Relaxed structures: MoSeTe

Sheets with different numbers of (0001) layers were taken from layered MoSeTe, stacked as in the bulk. Each sheet stands free in vacuum, and its atoms and in-plane lattice relaxed.

MoSeTe (P63mc), relaxed in PBE+D3(BJ) (GPAW):
{"group": "P6_3mc", "cell": {"a": 3.381, "c": 13.14}, "sites": [["Mo", "2b", "1/3", "2/3", 0.7435], ["Se", "2b", "1/3", "2/3", 0.1203], ["Te", "2b", "1/3", "2/3", 0.3862]]}
